Relaxed structures: ScPd2Sn

In ScPd2Sn, every Sc atom was replaced by Li or Lu. Each began in the structure of ScPd2Sn, and the atoms and the lattice relaxed within its symmetry.

ScPd2Sn (Fm-3m), relaxed in rev-vdW-DF2 (CP2K):
{"group": "Fm-3m", "cell": {"a": 6.593}, "sites": [["Pd", "8c", 0.25, 0.25, 0.25], ["Sc", "4b", 0, 0, 0.5], ["Sn", "4a", 0, 0, 0]]}

LiPd2Sn (Fm-3m), relaxed in LDA (GPAW):
{"group": "Fm-3m", "cell": {"a": 6.192}, "sites": [["Li", "4b", 0, 0, 0.5], ["Pd", "8c", 0.25, 0.25, 0.25], ["Sn", "4a", 0, 0, 0]]}

LuPd2Sn (Fm-3m), relaxed in PBEsol (VASP):
{"group": "Fm-3m", "cell": {"a": 6.622}, "sites": [["Lu", "4b", 0, 0, 0.5], ["Pd", "8c", 0.25, 0.25, 0.25], ["Sn", "4a", 0, 0, 0]]}

LuPd2Sn (Fm-3m), relaxed in LDA (GPAW):
{"group": "Fm-3m", "cell": {"a": 6.553}, "sites": [["Lu", "4b", 0, 0, 0.5], ["Pd", "8c", 0.25, 0.25, 0.25], ["Sn", "4a", 0, 0, 0]]}

LuPd2Sn (Fm-3m), relaxed in rev-vdW-DF2 (CP2K):
{"group": "Fm-3m", "cell": {"a": 6.721}, "sites": [["Lu", "4b", 0, 0, 0.5], ["Pd", "8c", 0.25, 0.25, 0.25], ["Sn", "4a", 0, 0, 0]]}

LiPd2Sn (Fm-3m), held on the lattice of ScPd2Sn, relaxed in PBEsol (VASP):
{"group": "Fm-3m", "cell": {"a": 6.495}, "sites": [["Li", "4b", 0, 0, 0.5], ["Pd", "8c", 0.25, 0.25, 0.25], ["Sn", "4a", 0, 0, 0]]}

LiPd2Sn (Fm-3m), held on the lattice of ScPd2Sn, relaxed in LDA (GPAW):
{"group": "Fm-3m", "cell": {"a": 6.429}, "sites": [["Li", "4b", 0, 0, 0.5], ["Pd", "8c", 0.25, 0.25, 0.25], ["Sn", "4a", 0, 0, 0]]}
